Computed properties of HfPd2Au6 (C2/m)

The starting structure is a calculated one from the Alexandria database (agm005651089).

Structure relaxed by r2SCAN in our DFT code. Also run on that structure: the hybrid HSE06 (our DFT code). Relaxed separately: PBEsol (our DFT code) and the machine-learned potential MACE-MPA-0.

Computing times, on virtual CPUs of a shared AMD EPYC server
Method | k-points | One run
r2SCAN (our DFT code) | 8×8×5 | 2.4 min on 1 CPU
r2SCAN (VASP) | 8×8×5 | not given
PBEsol (our DFT code) | 8×8×5 | 1.8 min on 1 CPU
TM (VASP) | 8×8×5 | not given
r2SCAN+SOC (our DFT code) | 8×8×5 | 2.4 min on 4 CPUs
HSE06 (our DFT code) | 8×8×5 | 73 s on 12 CPUs
MACE-MPA-0 | n/a | under 1 s on 1 CPU
One run is the wall time to compute the 9-atom cell from scratch, at fixed geometry with those k-points, plus any analysis of its bands, orbitals and charges, which differs between methods.

HSE06 tends to make a metal's bands too wide and its moments too large, so a GGA is often nearer to measurement. The density of states is a broadened average over interpolated bands, and can be 20% or more from the value at the Fermi level itself.

Formation energy (eV/atom): r2SCAN gives −0.346, PBEsol gives −0.346, MACE-MPA-0 gives −0.330
Volume per atom (Å³): r2SCAN gives 17.13, PBEsol gives 16.67, MACE-MPA-0 gives 17.56
Bulk modulus (GPa): MACE-MPA-0 gives 143
Density of states at E_F (states/eV per atom): r2SCAN gives 0.34, HSE06 gives 0.27, PBEsol gives 0.34
Highest phonon at Γ (cm⁻¹): PBEsol gives 164, MACE-MPA-0 gives 145

It has no band gap in r2SCAN. It has none in HSE06 either.

At 0 K, PBEsol finds no imaginary vibration at the zone centre.

data_HfPd2Au6
_symmetry_space_group_name_H-M 'C2/m'
_symmetry_Int_Tables_number 12
_cell_length_a 12.447
_cell_length_b 3.989
_cell_length_c 6.558
_cell_angle_alpha 90
_cell_angle_beta 108.71
_cell_angle_gamma 90
loop_
_atom_site_label
_atom_site_fract_x
_atom_site_fract_y
_atom_site_fract_z
Pd1 0.5506 0 0.3208
Hf1 0 0 0
Au1 0.1086 0 0.6697
Au2 0.2205 0 0.3368
Au3 0.6647 0 0.0086